Relaxed structures: Lu2YN3

One point defect at a time was put into Lu2YN3: N vacancy (site 1 of 2); Y-on-Lu antisite. The perfect cell has 30 atoms. Its lattice was held, and the atoms relaxed.

A neutral N vacancy (site 1 of 2) in Lu2YN3 (Immm), 30-atom cell, relaxed in PBE:
29
Lattice="5.1015 2.4064 -5.1034 5.1015 2.4064 5.1034 6.802 -4.8129 0" pbc="T T T"
Lu 11.908 -2.388 -3.398
N 8.499 0.025 -3.364
N 6.81 -2.407 -1.731
N 10.203 -2.406 -1.732
Lu 3.406 0.019 -1.696
Lu 6.802 0 -1.701
Lu 10.198 -0.019 -1.696
Lu 13.545 0.015 -1.655
N 6.794 2.407 -1.731
N 10.194 2.425 -1.746
Y 5.098 -2.423 -0.011
Y 8.456 -2.392 -0.042
N 1.689 0.002 -0.012
N 5.088 0.011 0.007
N 8.516 -0.011 0.007
N 11.915 -0.002 -0.012
N 15.304 0 -0.009
Y 5.148 2.392 -0.042
Y 8.506 2.423 -0.011
Y 11.903 2.406 -0.004
N 6.817 -2.414 1.738
Lu 3.413 -0.098 1.706
Lu 6.802 0 1.706
Lu 13.6 -0.018 1.706
Lu 10.191 0.098 1.706
N 6.787 2.414 1.738
N 10.206 2.381 1.739
N 8.512 -0.018 3.357
Lu 5.161 2.391 3.449

A neutral Y-on-Lu antisite in Lu2YN3 (Immm), 30-atom cell, relaxed in PBE:
30
Lattice="5.1015 2.4064 -5.1034 5.1015 2.4064 5.1034 6.802 -4.8129 0" pbc="T T T"
N 8.502 0 -3.367
Lu 5.101 2.406 -3.39
N 6.799 -2.379 -1.738
N 10.204 -2.411 -1.737
Lu 3.409 0 -1.707
Lu 6.802 0 -1.706
Lu 10.202 0 -1.706
Lu 13.596 0 -1.707
N 6.801 2.411 -1.737
N 10.206 2.379 -1.738
Y 5.098 -2.401 0.003
Y 8.505 -2.402 0.001
N 1.719 -0.003 0.018
N 5.103 0.001 0
N 8.502 0 0.001
N 11.902 -0.001 0
N 15.286 0.003 0.018
Y 5.101 2.406 -0.005
Y 8.5 2.402 0.001
Y 11.907 2.401 0.003
N 6.801 -2.408 1.736
N 10.185 -2.403 1.721
Lu 3.397 -0.005 1.703
Lu 6.805 -0.005 1.703
Lu 10.2 0.005 1.703
Lu 13.608 0.005 1.703
N 6.82 2.403 1.721
N 10.204 2.408 1.736
N 8.502 0 3.366
Y 5.101 2.406 3.4
